Relaxed structures: GaAlO3

Biaxial strain was applied to GaAlO3 in the (010) plane. Positive strain is tensile. Indices refer to the conventional cell of the ordered crystal (C2/m). The atoms and the rest of the lattice relaxed, so that the only stress is the imposed one.

GaAlO3 (C2/m), -1.2% biaxial strain in the (010) plane, relaxed in PBE (VASP):
{"group": "C2/m", "cell": {"a": 12.018, "b": 3.01, "c": 5.716, "beta": 104.26}, "sites": [["Al", "4i", 0.1608, 0.5, 0.3173], ["Ga", "4i", 0.0904, 0, 0.7964], ["O", "4i", 0.0018, 0.5, 0.2589], ["O", "4i", 0.1661, 0, 0.1182], ["O", "4i", 0.1751, 0, 0.5601]]}

GaAlO3 (C2/m), +1.2% biaxial strain in the (010) plane, relaxed in PBE (VASP):
{"group": "C2/m", "cell": {"a": 12.31, "b": 2.976, "c": 5.855, "beta": 104.26}, "sites": [["Al", "4i", 0.1595, 0.5, 0.319], ["Ga", "4i", 0.0915, 0, 0.7972], ["O", "4i", 0.0014, 0.5, 0.2609], ["O", "4i", 0.1629, 0, 0.1182], ["O", "4i", 0.176, 0, 0.5625]]}

GaAlO3 (C2/m), +2.4% biaxial strain in the (010) plane, relaxed in PBE (VASP):
{"group": "C2/m", "cell": {"a": 12.456, "b": 2.961, "c": 5.924, "beta": 104.26}, "sites": [["Al", "4i", 0.1588, 0.5, 0.3198], ["Ga", "4i", 0.0919, 0, 0.7978], ["O", "4i", 0.001, 0.5, 0.2616], ["O", "4i", 0.1615, 0, 0.1184], ["O", "4i", 0.1762, 0, 0.5633]]}

GaAlO3 (C2/m), +2.4% biaxial strain in the (010) plane, other dimensions held, relaxed in PBE (VASP):
{"group": "C2/m", "cell": {"a": 12.456, "b": 2.992, "c": 5.924, "beta": 104.26}, "sites": [["Al", "4i", 0.1589, 0.5, 0.3193], ["Ga", "4i", 0.0912, 0, 0.7974], ["O", "4i", 0.0008, 0.5, 0.2617], ["O", "4i", 0.1606, 0, 0.1187], ["O", "4i", 0.1765, 0, 0.564]]}
